Relaxed structures: LaPt3Al2

In LaPt3Al2, every La atom was replaced by Ca or Sr. Each began in the structure of LaPt3Al2, and the atoms and the lattice relaxed within its symmetry.

LaPt3Al2 (P6/mmm), relaxed in PBEsol (our DFT code):
{"group": "P6/mmm", "cell": {"a": 5.594, "c": 3.954}, "sites": [["Al", "2c", "1/3", "2/3", 0], ["La", "1a", 0, 0, 0], ["Pt", "3g", 0, 0.5, 0.5]]}

LaPt3Al2 (P6/mmm), relaxed in optB88-vdW (VASP):
{"group": "P6/mmm", "cell": {"a": 5.689, "c": 3.958}, "sites": [["Al", "2c", "1/3", "2/3", 0], ["La", "1a", 0, 0, 0], ["Pt", "3g", 0, 0.5, 0.5]]}

LaPt3Al2 (P6/mmm), relaxed in r2SCAN (our DFT code):
{"group": "P6/mmm", "cell": {"a": 5.647, "c": 3.945}, "sites": [["Al", "2c", "1/3", "2/3", 0], ["La", "1a", 0, 0, 0], ["Pt", "3g", 0, 0.5, 0.5]]}

LaPt3Al2 (P6/mmm), relaxed in rMS-RPBEl (VASP):
{"group": "P6/mmm", "cell": {"a": 5.615, "c": 3.97}, "sites": [["Al", "2c", "1/3", "2/3", 0], ["La", "1a", 0, 0, 0], ["Pt", "3g", 0, 0.5, 0.5]]}

CaPt3Al2 (P6/mmm), relaxed in optB88-vdW (VASP):
{"group": "P6/mmm", "cell": {"a": 5.628, "c": 3.933}, "sites": [["Al", "2c", "1/3", "2/3", 0], ["Ca", "1a", 0, 0, 0], ["Pt", "3g", 0, 0.5, 0.5]]}

CaPt3Al2 (P6/mmm), relaxed in rMS-RPBEl (VASP):
{"group": "P6/mmm", "cell": {"a": 5.572, "c": 3.946}, "sites": [["Al", "2c", "1/3", "2/3", 0], ["Ca", "1a", 0, 0, 0], ["Pt", "3g", 0, 0.5, 0.5]]}

SrPt3Al2 (P6/mmm), relaxed in PBEsol (our DFT code):
{"group": "P6/mmm", "cell": {"a": 5.621, "c": 3.937}, "sites": [["Al", "2c", "1/3", "2/3", 0], ["Pt", "3g", 0, 0.5, 0.5], ["Sr", "1a", 0, 0, 0]]}

SrPt3Al2 (P6/mmm), relaxed in optB88-vdW (VASP):
{"group": "P6/mmm", "cell": {"a": 5.722, "c": 3.936}, "sites": [["Al", "2c", "1/3", "2/3", 0], ["Pt", "3g", 0, 0.5, 0.5], ["Sr", "1a", 0, 0, 0]]}

SrPt3Al2 (P6/mmm), relaxed in rMS-RPBEl (VASP):
{"group": "P6/mmm", "cell": {"a": 5.667, "c": 3.942}, "sites": [["Al", "2c", "1/3", "2/3", 0], ["Pt", "3g", 0, 0.5, 0.5], ["Sr", "1a", 0, 0, 0]]}

SrPt3Al2 (P6/mmm), held on the lattice of LaPt3Al2, relaxed in PBEsol (our DFT code):
{"group": "P6/mmm", "cell": {"a": 5.594, "c": 3.954}, "sites": [["Al", "2c", "1/3", "2/3", 0], ["Pt", "3g", 0, 0.5, 0.5], ["Sr", "1a", 0, 0, 0]]}

SrPt3Al2 (P6/mmm), held on the lattice of LaPt3Al2, relaxed in optB88-vdW (VASP):
{"group": "P6/mmm", "cell": {"a": 5.689, "c": 3.958}, "sites": [["Al", "2c", "1/3", "2/3", 0], ["Pt", "3g", 0, 0.5, 0.5], ["Sr", "1a", 0, 0, 0]]}

SrPt3Al2 (P6/mmm), held on the lattice of LaPt3Al2, relaxed in r2SCAN (our DFT code):
{"group": "P6/mmm", "cell": {"a": 5.647, "c": 3.945}, "sites": [["Al", "2c", "1/3", "2/3", 0], ["Pt", "3g", 0, 0.5, 0.5], ["Sr", "1a", 0, 0, 0]]}

SrPt3Al2 (P6/mmm), held on the lattice of LaPt3Al2, relaxed in rMS-RPBEl (VASP):
{"group": "P6/mmm", "cell": {"a": 5.615, "c": 3.97}, "sites": [["Al", "2c", "1/3", "2/3", 0], ["Pt", "3g", 0, 0.5, 0.5], ["Sr", "1a", 0, 0, 0]]}
